Relaxed structures: Si3C2Ge

In Si3C2Ge, one C atom in 10 was replaced by B or N. All runs used one cell of 30 atoms, in which the atoms and the lattice relaxed.

B substituting for C in Si3C2Ge (I-4m2), 1 in 10, relaxed in PBE:
30
Lattice="-6.5531 3.2923 0 3.2764 6.5843 0 1.6383 -4.9383 -7.5369" pbc="T T T"
Ge -3.287 -0.015 -7.524
Ge -0.001 -0.047 -7.526
Ge 3.277 0.047 -7.526
Ge 0.011 3.307 -7.524
Si -0.011 1.627 -5.88
Si -3.266 1.665 -5.88
Si 0 4.938 -5.851
Si 0.015 -1.664 -5.83
Si 3.261 1.664 -5.83
C -1.645 -1.628 -4.833
C 1.668 -1.643 -4.836
C -1.638 1.646 -4.835
C 1.609 1.643 -4.836
C -1.632 4.92 -4.833
Si -1.621 0.003 -3.774
Si 1.638 0 -3.778
Si -1.656 3.289 -3.774
Si 1.619 3.298 -3.767
Si -1.62 6.579 -3.767
C 0.01 0.048 -2.712
C -3.287 3.244 -2.712
C -0.037 3.31 -2.721
B -3.277 6.584 -2.667
C 0.036 6.567 -2.721
Si -3.284 1.609 -1.697
Si 0.008 1.683 -1.697
Si -3.281 4.867 -1.666
Si 0 4.938 -1.69
Si 3.281 5.01 -1.666
Ge -1.638 1.646 -0.004

N substituting for C in Si3C2Ge (I-4m2), 1 in 10, relaxed in PBE:
30
Lattice="-6.6609 3.152 0 3.3361 6.3159 0 1.6624 -4.7339 -7.5753" pbc="T T T"
Ge 3.33 -0.365 -7.569
Ge 0.002 0.367 -7.569
Si 0.006 -1.453 -5.958
Si 3.325 1.455 -5.958
Si -3.329 1.16 -5.761
Si 0 1.994 -5.761
Si 0.003 4.735 -5.574
C 1.631 -1.579 -4.878
C -1.665 1.577 -4.855
C 1.7 1.581 -4.878
C -1.572 -1.571 -4.827
C -1.757 4.725 -4.827
Si -1.639 0.006 -3.776
Si 1.666 0.001 -3.793
Si -1.69 3.148 -3.776
Si 1.629 3.156 -3.805
Si -1.622 6.315 -3.805
C -0.009 -0.02 -2.752
C -3.321 3.174 -2.752
N -3.327 6.311 -2.783
C -0.028 3.165 -2.729
C 0.035 6.305 -2.729
Si -3.304 1.589 -1.679
Si -0.025 1.566 -1.679
Si 3.267 4.698 -1.702
Si -3.26 4.772 -1.702
Si 0.003 4.735 -1.613
Ge -4.958 4.421 -0.171
Ge -1.696 8.201 -0.171
Ge -1.665 1.577 -0.01
